Relaxed structures: CuCNS

In CuCNS, one Cu atom in 8 was replaced by Zn or Cd. All runs used one cell of 32 atoms, in which the atoms and the lattice relaxed.

Zn substituting for Cu in CuCNS (P63mc), 1 in 8, relaxed in r2SCAN (VASP):
{"group": "P3m1", "cell": {"a": 7.594, "c": 10.964}, "sites": [["C", "1a", 0, 0, 0.2824], ["C", "1c", "2/3", "1/3", 0.7806], ["C", "3d", 0.1864, 0.3727, 0.7776], ["C", "3d", 0.5024, 0.0047, 0.281], ["Cu", "1c", "2/3", "1/3", 0.5022], ["Cu", "3d", 0.1687, 0.3375, 0.5011], ["Cu", "3d", 0.5008, 0.0016, 0.0027], ["N", "1a", 0, 0, 0.1754], ["N", "1c", "2/3", "1/3", 0.674], ["N", "3d", 0.1708, 0.3417, 0.6718], ["N", "3d", 0.5032, 0.0063, 0.1743], ["S", "1a", 0, 0, 0.4327], ["S", "1c", "2/3", "1/3", 0.9318], ["S", "3d", 0.1744, 0.3489, 0.9288], ["S", "3d", 0.5006, 0.0012, 0.4319], ["Zn", "1a", 0, 0, 0.994]]}

Zn substituting for Cu in CuCNS (P63mc), 1 in 8, relaxed in PBEsol (Quantum ESPRESSO):
{"group": "P3m1", "cell": {"a": 7.527, "c": 10.909}, "sites": [["C", "1a", 0, 0, 0.2819], ["C", "1c", "2/3", "1/3", 0.781], ["C", "3d", 0.188, 0.376, 0.7772], ["C", "3d", 0.5027, 0.0053, 0.2813], ["Cu", "1c", "2/3", "1/3", 0.5025], ["Cu", "3d", 0.1684, 0.3368, 0.5005], ["Cu", "3d", 0.5009, 0.0019, 0.0031], ["N", "1a", 0, 0, 0.1738], ["N", "1c", "2/3", "1/3", 0.6733], ["N", "3d", 0.1722, 0.3445, 0.6705], ["N", "3d", 0.5034, 0.0068, 0.1735], ["S", "1a", 0, 0, 0.4338], ["S", "1c", "2/3", "1/3", 0.9334], ["S", "3d", 0.1752, 0.3504, 0.9297], ["S", "3d", 0.5008, 0.0015, 0.4335], ["Zn", "1a", 0, 0, 0.9929]]}

Cd substituting for Cu in CuCNS (P63mc), 1 in 8, relaxed in r2SCAN (VASP):
{"group": "P3m1", "cell": {"a": 7.726, "c": 11.055}, "sites": [["C", "1a", 0, 0, 0.3127], ["C", "1c", "2/3", "1/3", 0.7756], ["C", "3d", 0.1912, 0.3824, 0.775], ["C", "3d", 0.5031, 0.0063, 0.2767], ["Cd", "1a", 0, 0, 0.0031], ["Cu", "1c", "2/3", "1/3", 0.4982], ["Cu", "3d", 0.1757, 0.3513, 0.4996], ["Cu", "3d", 0.504, 0.008, 0.0002], ["N", "1a", 0, 0, 0.207], ["N", "1c", "2/3", "1/3", 0.6698], ["N", "3d", 0.1822, 0.3645, 0.6694], ["N", "3d", 0.5048, 0.0097, 0.1708], ["S", "1a", 0, 0, 0.4614], ["S", "1c", "2/3", "1/3", 0.9262], ["S", "3d", 0.1847, 0.3693, 0.924], ["S", "3d", 0.5011, 0.0022, 0.4268]]}

Cd substituting for Cu in CuCNS (P63mc), 1 in 8, relaxed in PBEsol (Quantum ESPRESSO):
{"group": "P3m1", "cell": {"a": 7.647, "c": 10.981}, "sites": [["C", "1a", 0, 0, 0.3063], ["C", "1c", "2/3", "1/3", 0.7768], ["C", "3d", 0.1932, 0.3863, 0.7752], ["C", "3d", 0.5036, 0.0072, 0.2779], ["Cd", "1a", 0, 0, 0.9972], ["Cu", "1c", "2/3", "1/3", 0.4992], ["Cu", "3d", 0.1736, 0.3471, 0.4996], ["Cu", "3d", 0.5042, 0.0085, 0.0011], ["N", "1a", 0, 0, 0.1994], ["N", "1c", "2/3", "1/3", 0.6697], ["N", "3d", 0.1815, 0.3631, 0.6686], ["N", "3d", 0.5052, 0.0105, 0.1708], ["S", "1a", 0, 0, 0.4569], ["S", "1c", "2/3", "1/3", 0.9289], ["S", "3d", 0.1851, 0.3702, 0.9259], ["S", "3d", 0.5011, 0.0022, 0.4296]]}
